Magnetic moments of Lu6Ni2Ga (Immm)

The starting structure is Materials Project mp-1105906.

VASP relaxed the atoms and the lattice in PBE, with PBE PAW potentials (Ni_pv, Ga_d, Lu_3), a 520 eV cutoff, Gaussian smearing of 0.1 eV and 4×4×4 k-points along the computed cell's own vectors. The spins are collinear and spin–orbit coupling is left out, so no moment has an orbital part. An atom's moment is the part within a sphere round it, so the atoms' moments needn't add up to the cell's.

Computing times, on virtual CPUs of a shared Intel Xeon server
Method | k-points | Work | Runs | Total CPU time
PBE (VASP) | 4×4×4 | 1 cell of 18 atoms, relaxed | 5 | 6.5 h
A total includes any relaxation, mostly from another method's geometry, and further runs for band edges, spin states, other properties or references, whose cells and meshes can differ.

The PBE formation energy is against the pure elements, each relaxed by the same method, and has no fitted corrections. In a test on known compounds, such values lay typically 0.05 eV per atom from measured enthalpies, and over 0.18 in one case of ten. It doesn't show whether the crystal is stable against other compounds.

Property | Method and value
Net spin moment of the 18-atom cell | PBE gives 0.00 μB
Formation energy | PBE gives −0.414 eV/atom
Volume | PBE gives 22.74 Å³ per atom

In PBE the state given has no atom with a moment of 0.1 μB or more, and no gap or one of under 0.1 eV. Its spins started with sizes of 1.5 μB on Ni. The crystal was first relaxed from a start with parallel spins, and two other patterns of signs were then tried at that geometry. Both ended with much the same moments as the first. An order that wasn't tried may lie lower. The relaxation kept the symmetry of the atoms and their starting spins. Any distortions of under 0.02 Å were then averaged out.

The crystal is orthorhombic (Immm). Its 18-atom cell in POSCAR format:
Lu6Ni2Ga
1.0
-4.5329 4.6443 4.8615
4.5329 -4.6443 4.8615
4.5329 4.6443 -4.8615
Ni Ga Lu
4 2 12
Direct
0.3469 0 0.3469
0.6531 0 0.6531
0.1228 0.6228 0.5
0.8772 0.3772 0.5
0.5 0.5 0
0 0 0
0.4351 0.2377 0.1973
0.5649 0.7623 0.8027
0.0404 0.2377 0.8027
0.9596 0.7623 0.1973
0.1809 0.2826 0.4635
0.8191 0.7174 0.5365
0.1809 0.7174 0.8983
0.8191 0.2826 0.1017
0.3268 0.6316 0.3048
0.6732 0.3684 0.6952
0.3268 0.022 0.6952
0.6732 0.978 0.3048

Spin moments in μB, in the same order of atoms:
PBE: 0.00 0.00 0.00 0.00 0.00 0.00 0.00 0.00 0.00 0.00 0.00 0.00 0.00 0.00 0.00 0.00 0.00 0.00